Computed properties of HgMn6S7 (I-4m2)

HgMn6S7 was modelled from HgZn6Te7 (I-4m2; itself made from ZnTe by substitution) by replacing Zn by Mn, then replacing Te by S.

Structure relaxed by r2SCAN in the program VASP. Relaxed separately: PBEsol (VASP) and the machine-learned potential MACE-MPA-0.

Computing times, on virtual CPUs of a shared Intel Xeon server
Method | k-points | One run
r2SCAN (VASP) | 8×8×8 | not given
PBEsol (VASP) | 8×8×8 | not given
LAK (VASP) | 8×8×8 | not given
MS1 (VASP) | 8×8×8 | not given
MACE-MPA-0 | n/a | under 1 s on 1 CPU
PBEsol+DMFT (w2dynamics) | 8×8×8 | 25 min on 16 CPUs
One run is the wall time to compute the 14-atom cell from scratch, at fixed geometry with those k-points, plus any analysis of its bands, orbitals and charges, which differs between methods. DMFT's k-points and times are for primitive cells, which can have fewer atoms, and one run covers its bands and all the iterations of its loop.

Spin-orbit coupling is left out of the properties listed below, though the crystal holds Hg. The formation energy's elemental references include antiferromagnetic fcc Mn and the S8 molecule. The spins were started parallel, and another order may lie lower.

Property | r2SCAN | PBEsol | MACE-MPA-0
Band gap (eV) | 0.72 | 0.00 | n/a
Formation energy (eV/atom) | −0.928 | −0.339 | −0.479
Spin moment per atom (μB) | 2.14 | 2.06 | n/a
Volume per atom (Å³) | 22.94 | 21.50 | 23.10
Bulk modulus (GPa) | n/a | n/a | 35

In r2SCAN the valence edge is mainly Mn d and S p; the conduction edge is mainly Hg s and Mn d. Dynamical mean-field theory (PBEsol+DMFT in w2dynamics; U = 6 eV and J = 0.76 eV on Mn d; a static U of 3 eV on S p) describes the paramagnet at 600 K. Such results depend on U and J, and a gap is typically 0.6 eV off. The paramagnet is an insulator, whose gap is set by a wide band with few states. It has a gap of about 1.6 eV and unscreened d moments of up to 4.8 μB.

At 0 K, MACE-MPA-0 finds no imaginary vibration in a supercell of 56 atoms.

The crystal is tetragonal (I-4m2). Its primitive cell in POSCAR format:
HgMn6S7
1.0
0 -4.0233 0
-4.0233 0 0
2.0116 -2.0116 -19.8373
Mn S Hg
6 7 1
Direct
0.7852 0.2148 0.4296
0.2148 0.7852 0.5704
0.6445 0.3555 0.711
0.0742 0.9258 0.8516
0.9258 0.0742 0.1484
0.3555 0.6445 0.289
0.25 0.25 0.5
0.6797 0.8203 0.6407
0.1093 0.3907 0.7814
0.5401 0.9599 0.9198
0.9599 0.5401 0.0802
0.3907 0.1093 0.2186
0.8203 0.6797 0.3593
0.5 0.5 0